Relaxed structures: Ni4Al

The outermost plane of Al on both faces of a (001) film of Ni4Al was replaced by Ga, Mo or In. The film has 20 atoms in its cell. They relaxed, at the in-plane lattice that an earlier step gave it.

A (001) film of Ni4Al, about 7 Å thick, relaxed in PBEsol:
20
Lattice="5.5181 0.0008 0 -0.003 5.5203 0 0 0 18.3235" pbc="T T F"
Al 2.758 2.761 6.482
Ni 1.661 0.54 6.571
Ni 4.978 1.663 6.571
Ni 0.537 3.858 6.571
Ni 3.854 4.981 6.571
Al 0 0 8.29
Ni 3.292 1.094 8.265
Ni 1.092 2.227 8.265
Ni 4.423 3.294 8.265
Ni 2.224 4.427 8.265
Al 2.758 2.761 10.033
Ni 1.665 0.534 10.059
Ni 4.984 1.667 10.059
Ni 0.531 3.854 10.059
Ni 3.85 4.988 10.059
Al 0 0 11.842
Ni 3.298 1.099 11.753
Ni 1.097 2.221 11.753
Ni 4.418 3.3 11.753
Ni 2.217 4.422 11.753

A (001) film of Ni4Al, about 7 Å thick, relaxed in r2SCAN:
20
Lattice="5.5181 0.0008 0 -0.003 5.5203 0 0 0 18.3235" pbc="T T F"
Al 2.758 2.761 6.475
Ni 1.664 0.544 6.563
Ni 4.973 1.665 6.563
Ni 0.542 3.856 6.563
Ni 3.852 4.977 6.563
Al 0 0 8.284
Ni 3.293 1.095 8.262
Ni 1.093 2.226 8.262
Ni 4.422 3.295 8.262
Ni 2.222 4.426 8.262
Al 2.758 2.761 10.039
Ni 1.665 0.535 10.061
Ni 4.983 1.666 10.061
Ni 0.532 3.855 10.061
Ni 3.851 4.986 10.061
Al 0 0 11.848
Ni 3.303 1.096 11.761
Ni 1.094 2.216 11.761
Ni 4.421 3.305 11.761
Ni 2.213 4.425 11.761

A (001) film of Ni4Al, about 7 Å thick, with Ga for the outermost Al, spin-polarized, relaxed in PBEsol:
20
Lattice="5.5181 0.0008 0 -0.003 5.5203 0 0 0 18.3596" pbc="T T F"
Ga 2.758 2.761 6.462
Ni 1.657 0.562 6.589
Ni 4.956 1.659 6.589
Ni 0.559 3.863 6.589
Ni 3.858 4.959 6.589
Al 0 0 8.298
Ni 3.294 1.092 8.286
Ni 1.09 2.225 8.286
Ni 4.425 3.297 8.286
Ni 2.221 4.429 8.286
Ni 1.668 0.536 10.074
Ni 4.982 1.669 10.074
Al 2.758 2.761 10.061
Ni 0.533 3.852 10.074
Ni 3.847 4.985 10.074
Ni 3.32 1.103 11.77
Ni 1.101 2.199 11.77
Ni 4.414 3.322 11.77
Ni 2.195 4.418 11.77
Ga 0 0 11.898

A (001) film of Ni4Al, about 7 Å thick, with Ga for the outermost Al, spin-polarized, relaxed in r2SCAN (doubtful):
20
Lattice="5.5181 0.0008 0 -0.003 5.5203 0 0 0 18.3596" pbc="T T F"
Ga 2.758 2.761 6.422
Ni 1.65 0.563 6.576
Ni 4.955 1.652 6.576
Ni 0.56 3.87 6.576
Ni 3.865 4.958 6.576
Al 0 0 8.3
Ni 3.296 1.091 8.275
Ni 1.089 2.223 8.275
Ni 4.426 3.298 8.275
Ni 2.219 4.43 8.275
Ni 1.668 0.538 10.084
Ni 4.98 1.67 10.084
Al 2.758 2.761 10.06
Ni 0.535 3.851 10.084
Ni 3.847 4.983 10.084
Ni 3.321 1.11 11.783
Ni 1.108 2.198 11.783
Ni 4.407 3.323 11.783
Ni 2.194 4.411 11.783
Ga 0 0 11.937

A (001) film of Ni4Al, about 7 Å thick, with Mo for the outermost Al, relaxed in PBEsol:
20
Lattice="5.5181 0.0008 0 -0.003 5.5203 0 0 0 18.3596" pbc="T T F"
Ni 1.673 0.548 6.537
Ni 4.97 1.675 6.537
Ni 0.546 3.847 6.537
Ni 3.843 4.973 6.537
Mo 2.758 2.761 6.567
Al 0 0 8.301
Ni 3.289 1.096 8.269
Ni 1.094 2.23 8.269
Ni 4.421 3.292 8.269
Ni 2.226 4.425 8.269
Ni 1.663 0.531 10.091
Ni 4.987 1.665 10.091
Al 2.758 2.761 10.058
Ni 0.528 3.856 10.091
Ni 3.852 4.99 10.091
Mo 0 0 11.792
Ni 3.306 1.087 11.823
Ni 1.085 2.213 11.823
Ni 4.43 3.309 11.823
Ni 2.209 4.434 11.823

A (001) film of Ni4Al, about 7 Å thick, with Mo for the outermost Al, relaxed in r2SCAN:
20
Lattice="5.5181 0.0008 0 -0.003 5.5203 0 0 0 18.3596" pbc="T T F"
Ni 1.671 0.547 6.528
Ni 4.971 1.673 6.528
Ni 0.544 3.848 6.528
Ni 3.844 4.975 6.528
Mo 2.758 2.761 6.55
Al 0 0 8.302
Ni 3.291 1.097 8.266
Ni 1.095 2.228 8.266
Ni 4.42 3.293 8.266
Ni 2.224 4.424 8.266
Ni 1.663 0.533 10.094
Ni 4.985 1.665 10.094
Al 2.758 2.761 10.058
Ni 0.53 3.857 10.094
Ni 3.852 4.988 10.094
Mo 0 0 11.809
Ni 3.305 1.089 11.832
Ni 1.087 2.214 11.832
Ni 4.429 3.307 11.832
Ni 2.211 4.433 11.832

A (001) film of Ni4Al, about 7 Å thick, with In for the outermost Al, spin-polarized, relaxed in PBEsol:
20
Lattice="5.5181 0.0008 0 -0.003 5.5203 0 0 0 18.3596" pbc="T T F"
In 2.758 2.761 6.121
Ni 1.638 0.474 6.584
Ni 5.043 1.64 6.584
Ni 0.472 3.882 6.584
Ni 3.877 5.047 6.584
Al 0 0 8.328
Ni 3.291 1.099 8.282
Ni 1.097 2.228 8.282
Ni 4.418 3.293 8.282
Ni 2.224 4.422 8.282
Al 2.758 2.761 10.032
Ni 1.661 0.533 10.078
Ni 4.985 1.663 10.078
Ni 0.53 3.859 10.078
Ni 3.855 4.989 10.078
Ni 3.232 1.122 11.775
Ni 1.12 2.286 11.775
Ni 4.395 3.235 11.775
Ni 2.283 4.399 11.775
In 0 0 12.239

A (001) film of Ni4Al, about 7 Å thick, with In for the outermost Al, spin-polarized, relaxed in r2SCAN (doubtful):
20
Lattice="5.5181 0.0008 0 -0.003 5.5203 0 0 0 18.3596" pbc="T T F"
In 2.758 2.761 6.062
Ni 1.635 0.473 6.568
Ni 5.044 1.636 6.568
Ni 0.471 3.885 6.568
Ni 3.881 5.048 6.568
Al 0 0 8.326
Ni 3.294 1.099 8.273
Ni 1.097 2.224 8.273
Ni 4.418 3.297 8.273
Ni 2.221 4.423 8.273
Al 2.758 2.761 10.034
Ni 1.661 0.536 10.086
Ni 4.981 1.663 10.086
Ni 0.534 3.858 10.086
Ni 3.854 4.985 10.086
Ni 3.232 1.125 11.792
Ni 1.123 2.287 11.792
Ni 4.392 3.234 11.792
Ni 2.284 4.396 11.792
In 0 0 12.297
